Relaxed structures: Cs2KVCl6

In Cs2KVCl6, one V atom in 4 was replaced by Cr, Mn or Hf. All runs used one cell of 40 atoms, in which the atoms and the lattice relaxed.

Cs2KVCl6 (Fm-3m), spin-polarized, relaxed in PBEsol (VASP):
{"group": "Fm-3m", "cell": {"a": 10.592}, "sites": [["Cl", "24e", 0, 0, 0.2774], ["Cs", "8c", 0.25, 0.25, 0.25], ["K", "4a", 0, 0, 0], ["V", "4b", 0, 0, 0.5]]}

Cr substituting for V in Cs2KVCl6 (Fm-3m), 1 in 4, spin-polarized, relaxed in PBEsol (VASP):
{"group": "Pm-3m", "cell": {"a": 10.58}, "sites": [["Cl", "6e", 0, 0, 0.2774], ["Cl", "6f", 0.2797, 0.5, 0.5], ["Cl", "12h", 0, 0.2229, 0.5], ["Cr", "1b", 0.5, 0.5, 0.5], ["Cs", "8g", 0.2505, 0.2505, 0.2505], ["K", "1a", 0, 0, 0], ["K", "3c", 0, 0.5, 0.5], ["V", "3d", 0, 0, 0.5]]}

Mn substituting for V in Cs2KVCl6 (Fm-3m), 1 in 4, spin-polarized, relaxed in PBEsol (VASP):
{"group": "Pm-3m", "cell": {"a": 10.612}, "sites": [["Cl", "6e", 0, 0, 0.2789], ["Cl", "6f", 0.2727, 0.5, 0.5], ["Cl", "12h", 0, 0.2213, 0.5], ["Cs", "8g", 0.2553, 0.2553, 0.2553], ["K", "1a", 0, 0, 0], ["K", "3c", 0, 0.5, 0.5], ["Mn", "1b", 0.5, 0.5, 0.5], ["V", "3d", 0, 0, 0.5]]}

Mn substituting for V in Cs2KVCl6 (Fm-3m), 1 in 4, spin-polarized, relaxed in r2SCAN (VASP):
{"group": "Pm-3m", "cell": {"a": 10.739}, "sites": [["Cl", "6e", 0, 0, 0.2802], ["Cl", "6f", 0.2715, 0.5, 0.5], ["Cl", "12h", 0, 0.2216, 0.5], ["Cs", "8g", 0.2571, 0.2571, 0.2571], ["K", "1a", 0, 0, 0], ["K", "3c", 0, 0.5, 0.5], ["Mn", "1b", 0.5, 0.5, 0.5], ["V", "3d", 0, 0, 0.5]]}

Hf substituting for V in Cs2KVCl6 (Fm-3m), 1 in 4, spin-polarized, relaxed in PBEsol (VASP):
40
Lattice="-10.6556 0.0029 -0.05 0.05 -0.0759 10.7475 -0.0029 10.6245 -0.0759" pbc="T T T"
Cl -2.933 0.02 -0.008
Cl -10.637 2.925 -0.03
Cl -2.39 5.289 0.024
Cl -5.311 8.255 0.141
Cl -10.595 5.366 2.304
Cs -8.189 8.12 2.323
Cl -5.34 0.246 2.358
Cs -8.141 2.528 2.445
Cs -2.503 8.115 2.402
Cs -2.539 2.536 2.509
Cl -5.352 4.9 2.908
Cl -0.006 -0.019 2.962
Cl -6.005 7.588 4.986
Cl -2.975 5.967 5.171
Cl -10.219 8.238 5.246
K -5.305 -0.034 5.345
Cl -8.277 0.383 5.299
Hf -5.307 5.278 5.307
K 0.021 5.276 5.332
Cl -2.336 10.173 5.315
V 0.023 -0.036 5.37
Cl -0.394 2.318 5.369
Cl -7.638 4.589 5.443
Cl -4.608 2.968 5.629
Cl -10.605 -0.05 7.728
Cl -5.262 5.656 7.706
Cs -8.074 8.02 8.106
Cs -8.11 2.441 8.212
Cs -2.472 8.027 8.169
Cs -2.424 2.435 8.292
Cl -0.018 5.19 8.31
Cl -5.273 10.31 8.256
Cl -5.303 2.301 10.473
Cl -8.223 5.267 10.59
Cl 0.024 7.631 10.644
Cl -7.68 10.536 10.623
V -5.28 -0.072 10.719
K 0.048 -0.074 10.744
K -5.282 5.24 10.681
V 0.046 5.238 10.706
